IrNi2Au (Pmmm)

The starting structure is that of NiPt (P4/mmm), with Pt replaced by equal parts of Ir and Au in one ordered arrangement.

How was it computed?
VASP relaxed the cell in PBE, with PBE PAW potentials (Ni, Ir, Au), a 450 eV cutoff, Gaussian smearing of 0.1 eV. A copy was also relaxed with the machine-learned potential PET-OMat-S.

Computing times, on virtual CPUs of a shared server
Method | k-points | One run
PBE (VASP) | 14×11×7 | 3.3 min on 1 CPU
PET-OMat-S | n/a | under 1 s on 1 CPU
One run is the wall time to compute the 4-atom cell from scratch, at fixed geometry with those k-points, plus any analysis of its bands, orbitals and charges, which differs between methods.

The density of states is a broadened average over interpolated bands, and can be 20% or more from the value at the Fermi level itself. The Fermi velocity is from interpolated bands, which at times puts it 10 to 20% too low. The spins were started parallel, and another order may lie lower.

Where are the atoms?
{"space_group": "Pmmm (No. 47)", "abc_angstrom": [2.734, 3.569, 5.581], "angles": [90, 90, 90], "sites": [["Ni", "2t", 0.5, 0.5, 0.2244], ["Ir", "1a", 0, 0, 0], ["Au", "1c", 0, 0, 0.5]]}

What does the calculation predict?
Property | PBE | PET-OMat-S
Formation energy (eV/atom) | 0.098 | 0.095
Spin moment per atom (μB) | 0.23 | n/a
Volume per atom (Å³) | 13.61 | 13.54
Bulk modulus (GPa) | 195 | 192
Density of states at E_F (states/eV per atom) | 1.48 | n/a
Shear modulus (GPa) | 74 | 77
Debye temperature from elasticity (K) | 305 | 312
Highest phonon at Γ (cm⁻¹) | 229 | 228
Mean Fermi velocity (10⁵ m/s) | 2.1 | n/a

It has no band gap in PBE, and the states at the Fermi level are mainly Ni d and Ir d. With 19×14×9 k-points in place of 14×11×7, PBE gives a spin moment per atom of 0.18 μB.

What is known of its stability?
At 0 K, PBE finds no imaginary vibration at the zone centre. In PBE it is unstable against its elements.